MgZnSe2 (Pm)

This crystal was derived from BeZnTe2 (Pna21) by rearranging the Be and Zn atoms into a pattern of space group Pm, then replacing Be by Mg, then replacing Te by Se.

Method
VASP relaxed the cell in HSE06, with PBE PAW potentials (Mg, Zn, Se), a 450 eV cutoff, Gaussian smearing of 0.02 eV, 25% exact exchange screened at 0.2 1/Å, and energies, forces and stresses corrected to twice the k-points along each axis by r2SCAN's change. A copy was also relaxed with r2SCAN (VASP).

Computing times, on virtual CPUs of a shared Intel Xeon server
Method | k-points | One run
HSE06 (VASP) | 2×2×2 | 6.2 min on 12 CPUs
r2SCAN (VASP) | 4×3×4 | 5.5 min on 8 CPUs
MN12-SX (VASP) | 2×2×2 | 5.7 min on 8 CPUs
One run is the wall time to compute the 16-atom cell from scratch, at fixed geometry with those k-points, plus any analysis of its bands, orbitals and charges, which differs between methods. Semilocal runs correct the energies, forces and stresses of HSE06 (VASP) for a coarse k-mesh, and a single run's time leaves them out.

The HSE06 k-mesh is coarse, which can put its gap about 0.1 eV off.

Structure
The crystal is monoclinic (Pm). Its primitive cell in POSCAR format:
MgZnSe2
1.0
7.1403 0.0142 0
-0.0163 8.2404 0
0 0 6.7129
Mg Zn Se
4 4 8
Direct
0.0828 0.6258 0.0038
0.9104 0.3768 0.5039
0.4104 0.1258 0.5045
0.9104 0.8747 0.5039
0.5773 0.8766 0.0028
0.0773 0.1258 0.0022
0.4167 0.6258 0.5026
0.5773 0.375 0.0028
0.0903 0.6258 0.6214
0.9073 0.3697 0.1207
0.4094 0.1258 0.1189
0.5741 0.8698 0.6337
0.076 0.1258 0.6348
0.9073 0.8819 0.1207
0.4241 0.6258 0.1327
0.5741 0.3818 0.6337

Properties
Band gap (eV): HSE06 gives 2.94, r2SCAN gives 2.50
Formation energy (eV/atom): HSE06 gives −1.134, r2SCAN gives −1.145
Volume per atom (Å³): HSE06 gives 24.69, r2SCAN gives 24.45

In HSE06 the gap is direct; the valence edge is mainly Se p; the conduction edge is mainly Se s and Zn s. Local-orbital LDA in the program GPAW disagrees on the band gap, giving 1.60 eV.

Stability
At 0 K, the machine-learned potential PET-OMat-S+D3(BJ) finds no imaginary vibration in a supercell of 32 atoms.